Relaxed structures: PdNiGe2

Films of PdNiGe2 with (100) faces were cut to different thicknesses. Each has the bulk's composition, and bare surfaces. Indices refer to the conventional cell of the ordered crystal (Pmn21). The in-plane lattice was held at the bulk's, and all atoms relaxed.

PdNiGe2 (Pmn21), relaxed in PBE (GPAW):
{"group": "Pmn2_1", "cell": {"a": 3.524, "b": 5.664, "c": 6.096}, "sites": [["Ge", "2a", 0, 0.4447, 0.0824], ["Ge", "2a", 0, 0.9271, 0.4144], ["Ni", "2a", 0, 0.2512, 0.6914], ["Pd", "2a", 0, 0.7596, 0.8118]]}

The (100) surface of PdNiGe2 (Pmn21), 3.6 Å film, relaxed in PBE (GPAW):
8
Lattice="5.6624 0 0 0 6.0976 0 0 0 14.7762" pbc="T T F"
Ge 0 0 6.046
Ge 2.831 3.049 6.046
Pd 1.416 1.524 7.388
Ni 4.247 1.524 7.388
Ni 1.416 4.573 7.388
Pd 4.247 4.573 7.388
Ge 2.831 0 8.73
Ge 0 3.049 8.73

The (100) surface of PdNiGe2 (Pmn21), 5.3 Å film, relaxed in PBE (GPAW):
12
Lattice="5.6624 0 0 0 6.0976 0 0 0 16.5524" pbc="T T F"
Pd 4.357 4.218 6.484
Ge 5.329 0.419 6.619
Ge 2.413 2.766 6.624
Ni 1.428 4.895 6.938
Pd 1.435 1.153 8.276
Ni 4.177 1.812 8.276
Ge 0.205 3.428 8.276
Ge 3.265 5.595 8.276
Ni 1.428 4.895 9.615
Ge 5.329 0.419 9.933
Ge 2.413 2.766 9.929
Pd 4.357 4.218 10.068

The (100) surface of PdNiGe2 (Pmn21), 7.1 Å film, relaxed in PBE (GPAW):
16
Lattice="5.6624 0 0 0 6.0976 0 0 0 18.3286" pbc="T T F"
Ge 5.243 0.453 6.577
Ge 2.397 2.734 6.577
Pd 4.344 4.197 6.584
Ni 1.4 4.9 6.862
Pd 1.387 1.162 8.23
Ni 4.204 1.839 8.289
Ge 0.304 3.498 8.336
Ge 3.179 5.606 8.259
Ge 5.358 0.45 9.993
Ni 1.459 4.888 10.039
Ge 2.484 2.557 10.069
Pd 4.275 4.211 10.098
Ni 4.262 1.851 11.466
Pd 1.318 1.148 11.745
Ge 0.419 3.502 11.751
Ge 3.265 5.783 11.751
